Relaxed structures: V2RuCoGe2

Films of V2RuCoGe2 with (100) faces were cut to different thicknesses. Each has the bulk's composition, and bare surfaces. Indices refer to the conventional cell of the ordered crystal (Pmn21). The in-plane lattice was held at the bulk's, and all atoms relaxed.

The (100) surface of V2RuCoGe2 (Pmn21), 3.8 Å film, relaxed in PBEsol:
12
Lattice="5.976 0 0 0 7.0692 0 0 0 14.8899" pbc="T T F"
Ge 5.952 0.824 5.972
Ge 2.793 2.954 6.017
Ru 3.415 0.395 6.569
Co 0.435 3.084 6.963
V 4.267 4.826 7.127
V 1.378 5.591 7.078
V 1.709 1.291 7.762
V 4.598 2.056 7.812
Co 5.541 6.618 7.927
Ru 2.561 3.93 8.32
Ge 0.024 4.358 8.918
Ge 3.183 6.489 8.873

The (100) surface of V2RuCoGe2 (Pmn21), 5.7 Å film, relaxed in PBEsol:
18
Lattice="5.976 0 0 0 7.0692 0 0 0 16.7798" pbc="T T F"
Ge 2.883 3.487 5.915
Ge 5.868 0.615 6.279
V 4.594 5.457 6.429
Ru 3.165 1.038 6.58
Co 0.942 2.701 7.041
V 1.296 5.412 7.006
V 1.523 0.957 8.39
V 4.492 1.525 8.39
Ru 2.984 3.637 8.39
Ge 5.489 3.98 8.39
Ge 3.224 6.159 8.39
Co 5.579 6.41 8.39
Co 0.942 2.701 9.738
V 1.296 5.412 9.773
Ru 3.165 1.038 10.2
V 4.594 5.457 10.35
Ge 5.868 0.615 10.501
Ge 2.883 3.487 10.865

The (100) surface of V2RuCoGe2 (Pmn21), 7.6 Å film, relaxed in PBEsol:
24
Lattice="5.976 0 0 0 7.0692 0 0 0 18.6697" pbc="T T F"
Ge 2.377 3.117 5.849
Ge 0.515 0.66 6.209
Ru 4.161 1.549 6.684
V 1.135 5.353 6.791
Co 0.346 2.9 6.864
V 4.248 4.304 6.98
Ge 3.161 6.456 7.872
Co 5.493 6.467 8.016
Ru 2.429 3.812 8.381
V 1.795 1.439 8.492
V 4.473 2.18 8.741
Ge 5.97 4.178 8.733
Ge 0.006 0.644 9.936
V 1.503 5.714 9.928
V 4.181 4.973 10.178
Ru 3.547 0.277 10.288
Co 0.483 2.933 10.654
Ge 2.815 2.922 10.798
V 1.728 0.769 11.69
Co 5.63 6.435 11.805
V 4.841 1.818 11.879
Ru 1.815 5.083 11.986
Ge 5.461 4.195 12.461
Ge 3.599 6.652 12.82

The (100) surface of V2RuCoGe2 (Pmn21), 9.4 Å film, relaxed in PBEsol:
30
Lattice="5.976 0 0 0 7.0692 0 0 0 20.5596" pbc="T T F"
Ge 2.272 3.762 5.601
Ge 5.959 0.683 6.346
Ru 3.795 1.925 6.549
Co 0.406 2.983 6.7
V 4.39 4.346 6.896
V 1.121 5.63 6.968
Ge 3.245 6.416 7.968
Ru 2.465 3.754 8.212
V 1.62 1.259 8.312
Co 5.525 6.416 8.375
V 4.735 1.922 8.537
Ge 0.06 4.148 8.699
Ru 3.682 0.153 10.28
Ge 0.206 0.445 10.28
Ge 2.977 2.499 10.28
Co 0.722 2.702 10.28
V 4.161 4.785 10.28
V 1.756 5.432 10.28
Ge 0.06 4.148 11.861
V 4.735 1.922 12.022
V 1.62 1.259 12.248
Co 5.525 6.416 12.184
Ru 2.465 3.754 12.348
Ge 3.245 6.416 12.592
V 1.121 5.63 13.592
V 4.39 4.346 13.664
Co 0.406 2.983 13.86
Ru 3.795 1.925 14.01
Ge 5.959 0.683 14.213
Ge 2.272 3.762 14.959
